Relaxed structures: Zn2GaAl3O8

In Zn2GaAl3O8, one Zn atom in 4 was replaced by Li, Cu or In. All runs used one cell of 28 atoms, in which the atoms and the lattice relaxed.

Li substituting for Zn in Zn2GaAl3O8 (R-3m), 1 in 4, spin-polarized, relaxed in PBEsol (VASP):
28
Lattice="-5.7272 0 0 -2.8636 -4.9599 0 0 3.3066 9.5223" pbc="T T T"
Ga 0 0 0
Zn -2.864 -1.653 0.571
O -2.864 -3.457 1.288
O -4.426 -0.751 1.288
O -1.301 -0.751 1.288
O -5.727 -3.307 1.398
Al -5.727 -1.637 2.399
Al -4.31 0.818 2.399
Al -1.417 0.818 2.399
O -5.727 0 3.342
O -7.025 -2.557 3.464
O -4.429 -2.557 3.464
O -2.864 0.154 3.464
Zn -2.864 -1.653 4.204
Ga -2.864 1.653 4.777
Li -5.727 0 5.295
O -5.727 -1.811 6.068
O -4.159 0.906 6.068
O -1.568 0.906 6.068
O -2.864 -1.653 6.158
Al -7.151 -2.484 7.124
Al -4.303 -2.484 7.124
Al -2.864 0.009 7.124
O -7.294 -0.905 8.223
O -4.16 -0.905 8.223
O -2.864 1.653 8.151
O -5.727 1.81 8.223
Zn -5.727 0 8.957

Cu substituting for Zn in Zn2GaAl3O8 (R-3m), 1 in 4, spin-polarized, relaxed in PBEsol (VASP):
28
Lattice="-5.7385 0 0 -2.8692 -4.9696 0 0 3.3131 9.527" pbc="T T T"
Ga -5.738 0 0.004
Zn -2.869 -1.657 0.577
O -2.869 -3.469 1.295
O -4.439 -0.75 1.295
O -1.299 -0.75 1.295
O -5.738 -3.313 1.39
Al -5.738 -1.653 2.381
Al -4.307 0.827 2.381
Al -1.432 0.827 2.381
O -5.738 0 3.356
O -7.037 -2.563 3.46
O -4.44 -2.563 3.46
O -2.869 0.157 3.46
Zn -2.869 -1.657 4.192
Ga -5.738 -3.313 4.749
Cu -5.738 0 5.343
O -5.738 -1.815 6.067
O -4.167 0.907 6.067
O -1.572 0.907 6.067
O -2.869 -1.657 6.159
Al -2.869 -0.003 7.153
Al -4.307 2.487 7.153
Al -1.432 2.487 7.153
O -2.869 1.657 8.139
O -7.309 -0.907 8.227
O -4.167 -0.907 8.227
O -5.738 1.814 8.227
Zn -5.738 0 8.954

In substituting for Zn in Zn2GaAl3O8 (R-3m), 1 in 4, spin-polarized, relaxed in PBEsol (VASP):
28
Lattice="-5.8114 0 0 -2.9057 -5.0328 0 0 3.3552 9.6605" pbc="T T T"
Ga -5.811 0 0.009
Zn -2.906 -1.678 0.599
O -2.906 -3.515 1.294
O -4.497 -0.759 1.294
O -1.315 -0.759 1.294
O -5.811 -3.355 1.391
Al -7.255 -4.188 2.366
Al -4.368 -4.188 2.366
Al -5.811 -1.689 2.366
O -5.811 0 3.279
O -7.118 -2.601 3.488
O -4.504 -2.601 3.488
O -2.906 0.168 3.488
Zn -2.906 -1.678 4.248
Ga -5.811 -3.355 4.811
In -5.811 0 5.38
O -5.811 -1.905 6.216
O -4.162 0.952 6.216
O -1.65 0.952 6.216
O -2.906 -1.678 6.276
Al -2.906 0 7.301
Al -4.359 2.517 7.301
Al -1.453 2.517 7.301
O -2.906 1.678 8.295
O -7.406 -0.921 8.356
O -4.217 -0.921 8.356
O -5.811 1.841 8.356
Zn -5.811 0 9.067

In substituting for Zn in Zn2GaAl3O8 (R-3m), 1 in 4, spin-polarized, relaxed in r2SCAN (VASP):
28
Lattice="-5.7975 0 0 -2.8988 -5.0208 0 0 3.3472 9.6609" pbc="T T T"
Ga -5.798 0 0.007
Zn -2.899 -1.674 0.6
O -2.899 -3.508 1.292
O -4.488 -0.756 1.292
O -1.31 -0.756 1.292
O -5.798 -3.347 1.394
Al -7.238 -4.179 2.364
Al -4.357 -4.179 2.364
Al -5.798 -1.684 2.364
O -5.798 0 3.265
O -7.099 -2.596 3.485
O -4.496 -2.596 3.485
O -2.899 0.171 3.485
Zn -2.899 -1.674 4.251
Ga -5.798 -3.347 4.816
In -5.798 0 5.374
O -5.798 -1.902 6.225
O -4.15 0.951 6.225
O -1.647 0.951 6.225
O -2.899 -1.674 6.284
Al -2.899 0.001 7.303
Al -4.347 2.51 7.303
Al -1.451 2.51 7.303
O -2.899 1.674 8.296
O -7.391 -0.92 8.355
O -4.205 -0.92 8.355
O -5.798 1.839 8.355
Zn -5.798 0 9.066
